Computed properties of Cd3Zn5 (Pmm2)

The starting structure is that of Zn (P6_3/mmc), with 3/8 of the Zn replaced by Cd in one ordered arrangement.

We optimised the atoms and lattice with plane-wave PBEsol in GPAW, keeping the symmetry. For comparison we relaxed it with the machine-learned potential PET-MAD-S 1.6.

Computing times, on virtual CPUs of a shared server
Method | k-points | One run
PBEsol (GPAW) | 14×4×8 | 3.4 min on 8 CPUs
r2SCAN (VASP) | 14×4×8 | not given
PET-MAD-S 1.6 | n/a | under 1 s on 1 CPU
One run is the wall time to compute the 8-atom cell from scratch, at fixed geometry with those k-points, plus any analysis of its bands, orbitals and charges, which differs between methods.

A machine-learned potential finds that this structure, once disturbed, distorts and gains at least 22 meV per atom. The density of states is a broadened average over interpolated bands, and can be 20% or more from the value at the Fermi level itself.

data_Cd3Zn5
_symmetry_space_group_name_H-M 'Pmm2'
_symmetry_Int_Tables_number 25
_cell_length_a 2.86
_cell_length_b 9.095
_cell_length_c 5.134
_cell_angle_alpha 90
_cell_angle_beta 90
_cell_angle_gamma 90
loop_
_atom_site_label
_atom_site_fract_x
_atom_site_fract_y
_atom_site_fract_z
Zn1 0 0.2442 0.8441
Zn2 0 0 0.1668
Zn3 0.5 0.2361 0.3116
Cd1 0.5 0 0.6664
Cd2 0.5 0.5 0.6749
Cd3 0 0.5 0.1806

Property | PBEsol | PET-MAD-S 1.6
Formation energy (eV/atom) | 0.092 | 0.066
Volume per atom (Å³) | 16.69 | 17.14
Bulk modulus (GPa) | n/a | 70
Density of states at E_F (states/eV per atom) | 0.26 | n/a

It has no band gap in PBEsol. Local-orbital LDA in the program CP2K has no result, as its relaxation didn't settle in 14 steps.

At 0 K, PET-MAD-S 1.6 finds it unstable, with imaginary vibration in a supercell of 64 atoms (down to 27i cm⁻¹). In PBEsol it is unstable against its elements.